Tetragonal HgSn2ZnO4 from first principles

HgSn2ZnO4 was modelled from CdSn2ZnO4 (P4mm; itself made from SnO by substitution) by replacing Cd by Mg, then replacing Mg by Hg.

We optimised the atoms and lattice with plane-wave rev-vdW-DF2 in VASP, keeping the symmetry.

Computing times, on virtual CPUs of a shared server
Method | k-points | One run
rev-vdW-DF2 (VASP) | 10×10×4 | 4.7 min on 2 CPUs
r2SCAN+rVV10 (VASP) | 10×10×4 | 12 min on 2 CPUs
One run is the wall time to compute the 8-atom cell from scratch, at fixed geometry with those k-points, plus any analysis of its bands, orbitals and charges, which differs between methods.

An atom moved by 0.9 Å as the cell relaxed, so its bonds may not be those that it was built with. A machine-learned potential finds that this structure, once disturbed, distorts and gains at least 218 meV per atom. The density of states is a broadened average over interpolated bands, and can be 20% or more from the value at the Fermi level itself.

{"space_group": "P4mm (No. 99)", "abc_angstrom": [3.931, 3.931, 8.285], "angles": [90, 90, 90], "sites": [["O", "2c", 0, 0.5, 0.0522], ["O", "2c", 0, 0.5, 0.4149], ["Zn", "1a", 0, 0, 0.1134], ["Hg", "1a", 0, 0, 0.675], ["Sn", "1b", 0.5, 0.5, 0.3678], ["Sn", "1b", 0.5, 0.5, 0.9093]]}

Property | rev-vdW-DF2
Formation energy (eV/atom) | −1.005
Volume per atom (Å³) | 16.01
Density of states at E_F (states/eV per atom) | 0.08

It has no band gap in rev-vdW-DF2, and the states at the Fermi level are mainly O p and Sn s.